Relaxed structures: Co2AlSi2

The amount of Li in Co2AlSi2 was varied, by putting it in place of one Al atom in cells of 45, 30 and 20 atoms. In each cell the atoms and the lattice relaxed.

Li substituting for Al in Co2AlSi2 (P-3m1), 11.1% Li, relaxed in r2SCAN:
{"group": "R-3m", "cell": {"a": 11.663, "c": 13.747}, "sites": [["Al", "6c", 0, 0, 0.3335], ["Al", "18f", 0, 0.3332, 0], ["Co", "18h", 0.1107, 0.5553, 0.6128], ["Co", "18h", 0.1108, 0.2217, 0.6127], ["Co", "18h", 0.111, 0.222, 0.2792], ["Li", "3a", 0, 0, 0], ["Si", "18h", 0.1093, 0.2186, 0.1151], ["Si", "18h", 0.1095, 0.5547, 0.4494], ["Si", "18h", 0.11, 0.555, 0.1164]]}

Li substituting for Al in Co2AlSi2 (P-3m1), 11.1% Li, relaxed in PBEsol:
{"group": "R-3m", "cell": {"a": 11.664, "c": 13.743}, "sites": [["Al", "6c", 0, 0, 0.3337], ["Al", "18f", 0, 0.3332, 0], ["Co", "18h", 0.1109, 0.5554, 0.6128], ["Co", "18h", 0.1109, 0.2218, 0.6127], ["Co", "18h", 0.111, 0.2219, 0.2793], ["Li", "3a", 0, 0, 0], ["Si", "18h", 0.1089, 0.2179, 0.115], ["Si", "18h", 0.1094, 0.5547, 0.4492], ["Si", "18h", 0.1099, 0.5549, 0.1163]]}

Li substituting for Al in Co2AlSi2 (P-3m1), 11.1% Li, relaxed in HSE06:
{"group": "R-3m", "cell": {"a": 11.616, "c": 13.667}, "sites": [["Al", "6c", 0, 0, 0.3336], ["Al", "18f", 0, 0.3332, 0], ["Co", "18h", 0.1105, 0.5553, 0.6128], ["Co", "18h", 0.1107, 0.2214, 0.6129], ["Co", "18h", 0.1109, 0.2219, 0.2795], ["Li", "3a", 0, 0, 0], ["Si", "18h", 0.109, 0.218, 0.1151], ["Si", "18h", 0.109, 0.5545, 0.4493], ["Si", "18h", 0.1097, 0.5549, 0.1165]]}

Li substituting for Al in Co2AlSi2 (P-3m1), 16.7% Li, relaxed in r2SCAN:
{"group": "P-31m", "cell": {"a": 6.727, "c": 9.166}, "sites": [["Al", "1b", 0, 0, 0.5], ["Al", "2c", "1/3", "2/3", 0], ["Al", "2d", "1/3", "2/3", 0.5], ["Co", "6k", 0, 0.3327, 0.4192], ["Co", "6k", 0, 0.333, 0.9186], ["Li", "1a", 0, 0, 0], ["Si", "6k", 0, 0.3311, 0.1723], ["Si", "6k", 0, 0.3348, 0.6749]]}

Li substituting for Al in Co2AlSi2 (P-3m1), 16.7% Li, relaxed in PBEsol:
{"group": "P-31m", "cell": {"a": 6.726, "c": 9.164}, "sites": [["Al", "1b", 0, 0, 0.5], ["Al", "2c", "1/3", "2/3", 0], ["Al", "2d", "1/3", "2/3", 0.5], ["Co", "6k", 0, 0.3326, 0.4192], ["Co", "6k", 0, 0.333, 0.9187], ["Li", "1a", 0, 0, 0], ["Si", "6k", 0, 0.33, 0.1721], ["Si", "6k", 0, 0.3353, 0.6748]]}

Li substituting for Al in Co2AlSi2 (P-3m1), 16.7% Li, relaxed in HSE06:
{"group": "P-31m", "cell": {"a": 6.696, "c": 9.121}, "sites": [["Al", "1b", 0, 0, 0.5], ["Al", "2c", "1/3", "2/3", 0], ["Al", "2d", "1/3", "2/3", 0.5], ["Co", "6k", 0, 0.3324, 0.4196], ["Co", "6k", 0, 0.3333, 0.9184], ["Li", "1a", 0, 0, 0], ["Si", "6k", 0, 0.3308, 0.1724], ["Si", "6k", 0, 0.3356, 0.675]]}

Li substituting for Al in Co2AlSi2 (P-3m1), 25% Li, relaxed in r2SCAN:
{"group": "C2/m", "cell": {"a": 9.159, "b": 7.763, "c": 8.133, "beta": 124.26}, "sites": [["Al", "2b", 0, 0.5, 0], ["Al", "4f", 0.25, 0.25, 0.5], ["Co", "4i", 0.0843, 0.5, 0.3329], ["Co", "4i", 0.0868, 0, 0.3344], ["Co", "8j", 0.1646, 0.2512, 0.1672], ["Li", "2a", 0, 0, 0], ["Si", "4i", 0.1594, 0, 0.6661], ["Si", "4i", 0.1621, 0.5, 0.6714], ["Si", "8j", 0.0907, 0.2462, 0.8353]]}

Li substituting for Al in Co2AlSi2 (P-3m1), 25% Li, relaxed in PBEsol:
{"group": "C2/m", "cell": {"a": 9.157, "b": 7.761, "c": 8.13, "beta": 124.26}, "sites": [["Al", "2b", 0, 0.5, 0], ["Al", "4f", 0.25, 0.25, 0.5], ["Co", "4i", 0.0844, 0.5, 0.3329], ["Co", "4i", 0.0868, 0, 0.3343], ["Co", "8j", 0.1646, 0.2511, 0.1671], ["Li", "2a", 0, 0, 0], ["Si", "4i", 0.1595, 0, 0.666], ["Si", "4i", 0.1627, 0.5, 0.6723], ["Si", "8j", 0.0906, 0.2453, 0.8357]]}

Li substituting for Al in Co2AlSi2 (P-3m1), 25% Li, relaxed in HSE06:
{"group": "C2/m", "cell": {"a": 9.113, "b": 7.729, "c": 8.092, "beta": 124.23}, "sites": [["Al", "2b", 0, 0.5, 0], ["Al", "4f", 0.25, 0.25, 0.5], ["Co", "4i", 0.0842, 0.5, 0.3328], ["Co", "4i", 0.0876, 0, 0.3353], ["Co", "8j", 0.165, 0.2519, 0.1676], ["Li", "2a", 0, 0, 0], ["Si", "4i", 0.1592, 0, 0.666], ["Si", "4i", 0.1626, 0.5, 0.6725], ["Si", "8j", 0.0906, 0.2453, 0.8356]]}
